Relaxed structures: ZnGeN2

In ZnGeN2, every Zn atom was replaced by Mg or Cd. Each began in the structure of ZnGeN2, and the atoms and the lattice relaxed within its symmetry.

CdGeN2 (P3m1), relaxed in PBE (VASP):
{"group": "P3m1", "cell": {"a": 3.334, "c": 5.838}, "sites": [["Cd", "1c", "2/3", "1/3", 0.0066], ["Ge", "1a", 0, 0, 0.5246], ["N", "1a", 0, 0, 0.8276], ["N", "1c", "2/3", "1/3", 0.4012]]}

CdGeN2 (P3m1), held on the lattice of ZnGeN2, relaxed in PBE (VASP):
{"group": "P3m1", "cell": {"a": 3.214, "c": 5.358}, "sites": [["Cd", "1c", "2/3", "1/3", 0.0095], ["Ge", "1a", 0, 0, 0.5141], ["N", "1a", 0, 0, 0.8328], ["N", "1c", "2/3", "1/3", 0.4037]]}
